TlLiI2 (P4/mmm)

This crystal was derived from TlInI2 (P4/mmm; itself made from TlBr by substitution) by replacing In by Li.

PBEsol: plane-wave DFT (GPAW), gave the structure
HSE06: hybrid DFT (VASP), at the PBEsol geometry
MACE-MPA-0: machine-learned potential, relaxed for itself

Computing times, on virtual CPUs of a shared server
Method | k-points | One run
PBEsol (GPAW) | 7×7×3 | 42 s on 2 CPUs
r2SCAN+rVV10 (VASP) | 7×7×3 | not given
HSE06 (VASP) | 4×4×2 | not given
MACE-MPA-0 | n/a | under 1 s on 1 CPU
One run is the wall time to compute the 4-atom cell from scratch, at fixed geometry with those k-points, plus any analysis of its bands, orbitals and charges, which differs between methods.

A machine-learned potential finds that this structure, once disturbed, distorts and gains at least 160 meV per atom. The HSE06 k-mesh misses a band edge, which was reached by a step of 0.62 eV along the PBEsol bands. Spin-orbit coupling is left out of the properties listed below, though the crystal holds I and Tl. The formation energy's elemental references include the I2 molecule. In PBEsol, the valence edge lies off the points of symmetry and was only roughly located, which at times puts the hole mass 10% or more off.

Property | Method and value
Band gap (eV) | PBEsol gives 1.43, HSE06 gives 2.19
Formation energy (eV/atom) | PBEsol gives −0.912, MACE-MPA-0 gives −0.885
Volume per atom (Å³) | PBEsol gives 31.57, MACE-MPA-0 gives 34.35
Harmonic-mean electron mass (m_e) | PBEsol gives 0.490
Harmonic-mean hole mass (m_e) | PBEsol gives 0.49
Highest TO phonon at Γ (cm⁻¹) | PBEsol gives 143, MACE-MPA-0 gives 152

In PBEsol the gap is indirect; the valence edge is mainly I p and Tl s; the conduction edge is mainly Tl p. RPBE in the program VASP disagrees on the volume per atom, giving 36.97 Å³. Local-orbital LDA in the program SIESTA disagrees on the formation energy, giving −1.147 eV/atom.

At 0 K, PBEsol finds it unstable, with imaginary vibration at the zone centre (down to 124i cm⁻¹).

Tetragonal, P4/mmm (No. 123), with a = 3.950 Å, c = 8.095 Å
Li 1a (0, 0, 0)
I 2h (1/2, 1/2, 0.231)
Tl 1b (0, 0, 1/2)

Li has 8 I at 3.36 Å.